Y5AgSe2S2 (C2/m)

Y5AgSe2S2 was modelled from Y5AgSe4 (C2/m) by replacing 50% of the Se by S in an ordered pattern.

How was it computed?
VASP relaxed the cell in r2SCAN, with PBE PAW potentials (S, Se, Y_sv, Ag), a 450 eV cutoff, Gaussian smearing of 0.1 eV. A copy was also relaxed with PBEsol (GPAW) and the machine-learned potential PET-MAD-S 1.6.

Computing times, on virtual CPUs of a shared Intel Xeon server
Method | k-points | One run
r2SCAN (VASP) | 9×9×9 | not given
r2SCAN (GPAW) | 9×9×9 | 44 min on 8 CPUs
PBEsol (GPAW) | 9×9×9 | 12 min on 8 CPUs
v2-sregTM (VASP) | 9×9×9 | not given
PET-MAD-S 1.6 | n/a | under 1 s on 1 CPU
One run is the wall time to compute the 10-atom cell from scratch, at fixed geometry with those k-points, plus any analysis of its bands, orbitals and charges, which differs between methods.

The formation energy's elemental references include the S8 molecule. The density of states is a broadened average over interpolated bands, and can be 20% or more from the value at the Fermi level itself. The k-mesh alone can make changes of about 3% in the density of states, so its trend here is hardly resolved.

Where are the atoms?
The crystal is monoclinic (C2/m). Its primitive cell in extended XYZ format, in Å:
10
Lattice="0 -3.9696 0 -6.7817 1.9848 -0.0022 -1.7593 1.9848 -8.6393" pbc="T T T"
S -3.085 -1.985 -1.782
S -5.456 1.985 -6.86
Se -6.146 0 -3.467
Se -2.395 0 -5.175
Y -4.271 1.985 -4.321
Y -7.254 0 -6.104
Y -1.287 0 -2.538
Y -3.749 0 -7.795
Y -4.792 0 -0.847
Ag 0 0 0

What does the calculation predict?
Method | Formation energy (eV/atom) | Volume per atom (Å³) | Bulk modulus (GPa) | Density of states within 0.4 eV of E_F (states/eV per atom)
r2SCAN | −1.772 | 23.26 | n/a | 0.47
PBEsol | −1.653 | 22.25 | n/a | 0.49
PET-MAD-S 1.6 | −1.759 | 23.37 | 77 | n/a

It has no band gap in r2SCAN, and the states at the Fermi level are mainly Y d.

What is known of its stability?
At 0 K, PET-MAD-S 1.6 finds no imaginary vibration in a supercell of 80 atoms. Its r2SCAN energy of mixing from Y5AgSe4 and Y5AgS4 in the C2/m structure is +4 meV/atom.